Relaxed structures: MgZn3Se2Te2

In MgZn3Se2Te2 at 8 GPa, every Zn atom was replaced by Mn, Cd or Hg. Each began in the structure of MgZn3Se2Te2, and the atoms and the lattice relaxed at 8 GPa within its symmetry.

MgZn3Se2Te2 (P3m1), at 8 GPa, relaxed in PBEsol (our DFT code):
{"group": "P3m1", "cell": {"a": 3.989, "c": 13.485}, "sites": [["Mg", "1b", "1/3", "2/3", 0.5051], ["Se", "1b", "1/3", "2/3", 0.1765], ["Se", "1c", "2/3", "1/3", 0.9491], ["Te", "1b", "1/3", "2/3", 0.7015], ["Te", "1c", "2/3", "1/3", 0.4148], ["Zn", "1b", "1/3", "2/3", 0.0006], ["Zn", "1c", "2/3", "1/3", 0.2277], ["Zn", "1c", "2/3", "1/3", 0.7748]]}

MgZn3Se2Te2 (P3m1), at 8 GPa, relaxed in LDA (VASP):
{"group": "P3m1", "cell": {"a": 3.961, "c": 13.404}, "sites": [["Mg", "1b", "1/3", "2/3", 0.5052], ["Se", "1b", "1/3", "2/3", 0.1764], ["Se", "1c", "2/3", "1/3", 0.9491], ["Te", "1b", "1/3", "2/3", 0.7016], ["Te", "1c", "2/3", "1/3", 0.4146], ["Zn", "1b", "1/3", "2/3", 0.0006], ["Zn", "1c", "2/3", "1/3", 0.2277], ["Zn", "1c", "2/3", "1/3", 0.7748]]}

MgZn3Se2Te2 (P3m1), at 8 GPa, relaxed in r2SCANh+SOC (our DFT code):
{"group": "P3m1", "cell": {"a": 4.021, "c": 13.526}, "sites": [["Mg", "1b", "1/3", "2/3", 0.5044], ["Se", "1b", "1/3", "2/3", 0.1769], ["Se", "1c", "2/3", "1/3", 0.9488], ["Te", "1b", "1/3", "2/3", 0.7008], ["Te", "1c", "2/3", "1/3", 0.4164], ["Zn", "1b", "1/3", "2/3", 0.0006], ["Zn", "1c", "2/3", "1/3", 0.2284], ["Zn", "1c", "2/3", "1/3", 0.7739]]}

MgMn3Se2Te2 (P3m1), at 8 GPa, spin-polarized, relaxed in PBEsol (our DFT code):
{"group": "P3m1", "cell": {"a": 3.944, "c": 12.419}, "sites": [["Mg", "1b", "1/3", "2/3", 0.5088], ["Mn", "1b", "1/3", "2/3", 0.9315], ["Mn", "1c", "2/3", "1/3", 0.2001], ["Mn", "1c", "2/3", "1/3", 0.8101], ["Se", "1b", "1/3", "2/3", 0.1776], ["Se", "1c", "2/3", "1/3", 0.9944], ["Te", "1b", "1/3", "2/3", 0.7235], ["Te", "1c", "2/3", "1/3", 0.404]]}

MgMn3Se2Te2 (P3m1), at 8 GPa, spin-polarized, relaxed in LDA (VASP) (doubtful):
{"group": "P3m1", "cell": {"a": 3.746, "c": 12.687}, "sites": [["Mg", "1b", "1/3", "2/3", 0.5111], ["Mn", "1b", "1/3", "2/3", 0.9239], ["Mn", "1c", "2/3", "1/3", 0.1916], ["Mn", "1c", "2/3", "1/3", 0.8174], ["Se", "1b", "1/3", "2/3", 0.1915], ["Se", "1c", "2/3", "1/3", 0.0011], ["Te", "1b", "1/3", "2/3", 0.7207], ["Te", "1c", "2/3", "1/3", 0.3926]]}

MgCd3Se2Te2 (P3m1), at 8 GPa, relaxed in PBEsol (our DFT code):
{"group": "P3m1", "cell": {"a": 4.229, "c": 13.936}, "sites": [["Cd", "1b", "1/3", "2/3", 0.9999], ["Cd", "1c", "2/3", "1/3", 0.2364], ["Cd", "1c", "2/3", "1/3", 0.7664], ["Mg", "1b", "1/3", "2/3", 0.499], ["Se", "1b", "1/3", "2/3", 0.1825], ["Se", "1c", "2/3", "1/3", 0.9475], ["Te", "1b", "1/3", "2/3", 0.6887], ["Te", "1c", "2/3", "1/3", 0.4296]]}

MgCd3Se2Te2 (P3m1), at 8 GPa, relaxed in LDA (VASP):
{"group": "P3m1", "cell": {"a": 4.201, "c": 13.871}, "sites": [["Cd", "1b", "1/3", "2/3", 0.0001], ["Cd", "1c", "2/3", "1/3", 0.2368], ["Cd", "1c", "2/3", "1/3", 0.7663], ["Mg", "1b", "1/3", "2/3", 0.4991], ["Se", "1b", "1/3", "2/3", 0.1824], ["Se", "1c", "2/3", "1/3", 0.9472], ["Te", "1b", "1/3", "2/3", 0.6885], ["Te", "1c", "2/3", "1/3", 0.4296]]}

MgCd3Se2Te2 (P3m1), at 8 GPa, relaxed in r2SCAN (our DFT code):
{"group": "P3m1", "cell": {"a": 4.268, "c": 14.008}, "sites": [["Cd", "1b", "1/3", "2/3", 0.9998], ["Cd", "1c", "2/3", "1/3", 0.2369], ["Cd", "1c", "2/3", "1/3", 0.7657], ["Mg", "1b", "1/3", "2/3", 0.4983], ["Se", "1b", "1/3", "2/3", 0.1829], ["Se", "1c", "2/3", "1/3", 0.9474], ["Te", "1b", "1/3", "2/3", 0.688], ["Te", "1c", "2/3", "1/3", 0.431]]}

MgCd3Se2Te2 (P3m1), at 8 GPa, relaxed in HSE06 (our DFT code):
{"group": "P3m1", "cell": {"a": 4.268, "c": 14.016}, "sites": [["Cd", "1b", "1/3", "2/3", 0], ["Cd", "1c", "2/3", "1/3", 0.2372], ["Cd", "1c", "2/3", "1/3", 0.7653], ["Mg", "1b", "1/3", "2/3", 0.4985], ["Se", "1b", "1/3", "2/3", 0.183], ["Se", "1c", "2/3", "1/3", 0.947], ["Te", "1b", "1/3", "2/3", 0.6879], ["Te", "1c", "2/3", "1/3", 0.4312]]}

MgHg3Se2Te2 (P3m1), at 8 GPa, relaxed in PBEsol (our DFT code):
{"group": "P3m1", "cell": {"a": 4.253, "c": 14.007}, "sites": [["Hg", "1b", "1/3", "2/3", 0.9993], ["Hg", "1c", "2/3", "1/3", 0.2389], ["Hg", "1c", "2/3", "1/3", 0.765], ["Mg", "1b", "1/3", "2/3", 0.4983], ["Se", "1b", "1/3", "2/3", 0.1828], ["Se", "1c", "2/3", "1/3", 0.9463], ["Te", "1b", "1/3", "2/3", 0.6875], ["Te", "1c", "2/3", "1/3", 0.432]]}

MgHg3Se2Te2 (P3m1), at 8 GPa, relaxed in LDA (VASP):
{"group": "P3m1", "cell": {"a": 4.23, "c": 13.94}, "sites": [["Hg", "1b", "1/3", "2/3", 0.9993], ["Hg", "1c", "2/3", "1/3", 0.2393], ["Hg", "1c", "2/3", "1/3", 0.7647], ["Mg", "1b", "1/3", "2/3", 0.4983], ["Se", "1b", "1/3", "2/3", 0.1829], ["Se", "1c", "2/3", "1/3", 0.9461], ["Te", "1b", "1/3", "2/3", 0.6871], ["Te", "1c", "2/3", "1/3", 0.4324]]}

MgHg3Se2Te2 (P3m1), at 8 GPa, relaxed in r2SCAN (our DFT code):
{"group": "P3m1", "cell": {"a": 4.286, "c": 14.086}, "sites": [["Hg", "1b", "1/3", "2/3", 0.9993], ["Hg", "1c", "2/3", "1/3", 0.2395], ["Hg", "1c", "2/3", "1/3", 0.7644], ["Mg", "1b", "1/3", "2/3", 0.4978], ["Se", "1b", "1/3", "2/3", 0.1831], ["Se", "1c", "2/3", "1/3", 0.9461], ["Te", "1b", "1/3", "2/3", 0.6868], ["Te", "1c", "2/3", "1/3", 0.4331]]}

MgHg3Se2Te2 (P3m1), at 8 GPa, relaxed in r2SCANh+SOC (our DFT code):
{"group": "P3m1", "cell": {"a": 4.264, "c": 14.071}, "sites": [["Hg", "1b", "1/3", "2/3", 0.9997], ["Hg", "1c", "2/3", "1/3", 0.2391], ["Hg", "1c", "2/3", "1/3", 0.765], ["Mg", "1b", "1/3", "2/3", 0.4982], ["Se", "1b", "1/3", "2/3", 0.1828], ["Se", "1c", "2/3", "1/3", 0.9458], ["Te", "1b", "1/3", "2/3", 0.6873], ["Te", "1c", "2/3", "1/3", 0.4321]]}

MgHg3Se2Te2 (P3m1), at 8 GPa, relaxed in HSE06 (our DFT code):
{"group": "P3m1", "cell": {"a": 4.282, "c": 14.081}, "sites": [["Hg", "1b", "1/3", "2/3", 0.9995], ["Hg", "1c", "2/3", "1/3", 0.2397], ["Hg", "1c", "2/3", "1/3", 0.7639], ["Mg", "1b", "1/3", "2/3", 0.4982], ["Se", "1b", "1/3", "2/3", 0.1831], ["Se", "1c", "2/3", "1/3", 0.9456], ["Te", "1b", "1/3", "2/3", 0.687], ["Te", "1c", "2/3", "1/3", 0.4329]]}
